Magnetic moments of CsCoHfF7 (Cmcm)

The starting structure is that of RbMnZrF7 (Cmcm), with Mn replaced by Co, Rb replaced by Cs, and Zr replaced by Hf.

VASP relaxed the atoms and the lattice in PBE+U, with PBE PAW potentials (F, Co, Cs_sv, Hf_pv), a 520 eV cutoff, Gaussian smearing of 0.05 eV, U = 3.32 eV on Co d and 4×4×3 k-points along the computed cell's own vectors. r2SCAN was run once at that geometry, with no U, from the same starting spins. The spins are collinear and spin–orbit coupling is left out, so no moment has an orbital part. An atom's moment is the part within a sphere round it, so the atoms' moments needn't add up to the cell's. In a test, such moments on V to Ni lay typically 0.2 to 0.4 μB from measured ordered moments. In a test, a search of spin orders like the one below ended with antiparallel spins for three in four known antiferromagnets, and with parallel ones for seven in eight ferromagnets.

Computing times, on virtual CPUs of a shared Intel Xeon server
Method | k-points | Work | Runs | Total CPU time
PBE+U (VASP) | 4×4×3 | 1 cell of 20 atoms, relaxed | 5 | 2 h
r2SCAN (VASP) | 4×4×3 | 1 cell of 20 atoms, fixed geometry | 1 | 73 min
A total includes any relaxation, mostly from another method's geometry, and further runs for band edges, spin states, other properties or references, whose cells and meshes can differ.

A machine-learned potential finds that the relaxed structure, once disturbed, distorts and gains about 12 meV per atom or more. The PBE+U formation energy is against the pure elements, each relaxed by the same method but with no U on Co. It includes the fitted corrections of Wang et al. (2021) that the Materials Project uses: −0.462 eV for each F and −1.638 eV for each Co. In a test on known compounds, such values lay typically 0.05 eV per atom from measured enthalpies, and over 0.18 in one case of ten. It doesn't show whether the crystal is stable against other compounds.

The crystal is orthorhombic, Cmcm (No. 63), with a = 6.542 Å, b = 11.284 Å, c = 8.394 Å. These and the sites are of the conventional cell, and the computed one has 20 atoms.

Element | Site | Position | Spin moment in PBE+U (μB) | Spin moment in r2SCAN (μB)
F | 8g | 0.3062, 0.1462, 1/4 | 0.02 | 0.02
F | 8g | 0.1891, 0.3424, 1/4 | 0.03 | 0.04
F | 8f | 0, 0.1930, 0.0088 | 0.01 | 0.02
F | 4c | 0, 0.0054, 1/4 | 0.02 | 0.03
Co | 4c | 0, 0.1899, 3/4 | 2.81 | 2.78
Cs | 4b | 0, 1/2, 0 | 0.00 | 0.00
Hf | 4c | 0, 0.1884, 1/4 | 0.02 | 0.02

Net spin moment of the 20-atom cell: PBE+U gives 6.00 μB, r2SCAN gives 6.01 μB
Formation energy: PBE+U gives −3.428 eV/atom
Volume: PBE+U gives 15.49 Å³ per atom

In PBE+U the state given has parallel spins, and a gap at the computed k-points. Its spins started with sizes of 4 μB on Co. The crystal was first relaxed from a start with parallel spins, and one other pattern of signs was then tried at that geometry. The first state is the one given. The other had antiparallel spins that cancel, and lay within 1 meV per atom of Co of it, above or below. So small a difference leaves the true order open. The relaxation kept the symmetry of the atoms and their starting spins. Any distortions of under 0.02 Å were then averaged out.